Relaxed structures: HfSi2O6

Hydrostatic pressure was applied to HfSi2O6. The atoms and the lattice relaxed at each pressure.

HfSi2O6 (C222), at 5 GPa, relaxed in r2SCAN (VASP):
{"group": "C222", "cell": {"a": 5.098, "b": 9.599, "c": 5.906}, "sites": [["Hf", "2b", 0, 0.5, 0], ["O", "4h", 0, 0.2268, 0.5], ["O", "8l", 0.2189, 0.3858, 0.1862], ["Si", "4k", 0.25, 0.25, 0.3421]]}

HfSi2O6 (C222), at 5 GPa, relaxed in PBEsol (VASP):
{"group": "C222", "cell": {"a": 5.115, "b": 9.605, "c": 5.922}, "sites": [["Hf", "2b", 0, 0.5, 0], ["O", "4h", 0, 0.2254, 0.5], ["O", "8l", 0.2185, 0.3864, 0.1858], ["Si", "4k", 0.25, 0.25, 0.3419]]}

HfSi2O6 (C222), at 10 GPa, relaxed in r2SCAN (VASP):
{"group": "C222", "cell": {"a": 5.051, "b": 9.273, "c": 5.857}, "sites": [["Hf", "2b", 0, 0.5, 0], ["O", "4h", 0, 0.2369, 0.5], ["O", "8l", 0.2372, 0.3905, 0.1834], ["Si", "4k", 0.25, 0.25, 0.3398]]}

HfSi2O6 (C222), at 10 GPa, relaxed in PBEsol (VASP):
{"group": "C222", "cell": {"a": 5.064, "b": 9.262, "c": 5.875}, "sites": [["Hf", "2b", 0, 0.5, 0], ["O", "4h", 0, 0.2356, 0.5], ["O", "8l", 0.2376, 0.3913, 0.1829], ["Si", "4k", 0.25, 0.25, 0.3394]]}

HfSi2O6 (C222), at 20 GPa, relaxed in r2SCAN (VASP):
{"group": "C222", "cell": {"a": 5.255, "b": 5.321, "c": 6.66}, "sites": [["Hf", "2b", 0, 0.5, 0], ["O", "4h", 0, 0.2544, 0.5], ["O", "8l", 0.2374, 0.0212, 0.2066], ["Si", "4k", 0.25, 0.25, 0.3645]]}

HfSi2O6 (C222), at 20 GPa, relaxed in PBEsol (VASP):
{"group": "C222", "cell": {"a": 5.223, "b": 5.254, "c": 6.695}, "sites": [["Hf", "2b", 0, 0.5, 0], ["O", "4f", 0.2453, 0.5, 0.5], ["O", "8l", 0.0164, 0.2354, 0.7951], ["Si", "4k", 0.25, 0.25, 0.6367]]}
